Relaxed structures: CdZn5O6

In CdZn5O6, one O atom in 18 (site 4 of 6) was replaced by N, P or Cl. All runs used one cell of 36 atoms, in which the atoms and the lattice relaxed.

N substituting for O (site 4 of 6) in CdZn5O6 (P3m1), 1 in 18, spin-polarized, relaxed in PBE (VASP):
{"group": "P31m", "cell": {"a": 5.758, "c": 16.398}, "sites": [["Cd", "3c", 0, 0.6664, 0.171], ["N", "1a", 0, 0, 0.4686], ["O", "1a", 0, 0, 0.1087], ["O", "1a", 0, 0, 0.789], ["O", "2b", "1/3", "2/3", 0.1084], ["O", "2b", "1/3", "2/3", 0.4697], ["O", "2b", "1/3", "2/3", 0.7897], ["O", "3c", 0, 0.6647, 0.6298], ["O", "3c", 0, 0.6652, 0.3065], ["O", "3c", 0, 0.6669, 0.9496], ["Zn", "1a", 0, 0, 0.3497], ["Zn", "1a", 0, 0, 0.6661], ["Zn", "1a", 0, 0, 0.9885], ["Zn", "2b", "1/3", "2/3", 0.3468], ["Zn", "2b", "1/3", "2/3", 0.6671], ["Zn", "2b", "1/3", "2/3", 0.9882], ["Zn", "3c", 0, 0.6671, 0.8274], ["Zn", "3c", 0, 0.6759, 0.5062]]}

P substituting for O (site 4 of 6) in CdZn5O6 (P3m1), 1 in 18, spin-polarized, relaxed in PBE (VASP):
{"group": "P31m", "cell": {"a": 5.817, "c": 16.614}, "sites": [["Cd", "3c", 0, 0.6618, 0.1654], ["O", "1a", 0, 0, 0.1089], ["O", "1a", 0, 0, 0.788], ["O", "2b", "1/3", "2/3", 0.1047], ["O", "2b", "1/3", "2/3", 0.4674], ["O", "2b", "1/3", "2/3", 0.795], ["O", "3c", 0, 0.6566, 0.6353], ["O", "3c", 0, 0.6578, 0.3003], ["O", "3c", 0, 0.6692, 0.95], ["P", "1a", 0, 0, 0.4671], ["Zn", "1a", 0, 0, 0.3304], ["Zn", "1a", 0, 0, 0.666], ["Zn", "1a", 0, 0, 0.9897], ["Zn", "2b", "1/3", "2/3", 0.3425], ["Zn", "2b", "1/3", "2/3", 0.6759], ["Zn", "2b", "1/3", "2/3", 0.986], ["Zn", "3c", 0, 0.6288, 0.515], ["Zn", "3c", 0, 0.6713, 0.8301]]}

Cl substituting for O (site 4 of 6) in CdZn5O6 (P3m1), 1 in 18, relaxed in PBE (VASP):
{"group": "P31m", "cell": {"a": 5.83, "c": 16.654}, "sites": [["Cd", "3c", 0, 0.6623, 0.1653], ["Cl", "1a", 0, 0, 0.4679], ["O", "1a", 0, 0, 0.1086], ["O", "1a", 0, 0, 0.789], ["O", "2b", "1/3", "2/3", 0.1054], ["O", "2b", "1/3", "2/3", 0.4669], ["O", "2b", "1/3", "2/3", 0.7938], ["O", "3c", 0, 0.6613, 0.6328], ["O", "3c", 0, 0.6617, 0.3045], ["O", "3c", 0, 0.6685, 0.9501], ["Zn", "1a", 0, 0, 0.3169], ["Zn", "1a", 0, 0, 0.6694], ["Zn", "1a", 0, 0, 0.9898], ["Zn", "2b", "1/3", "2/3", 0.3402], ["Zn", "2b", "1/3", "2/3", 0.676], ["Zn", "2b", "1/3", "2/3", 0.987], ["Zn", "3c", 0, 0.604, 0.5166], ["Zn", "3c", 0, 0.6699, 0.8311]]}
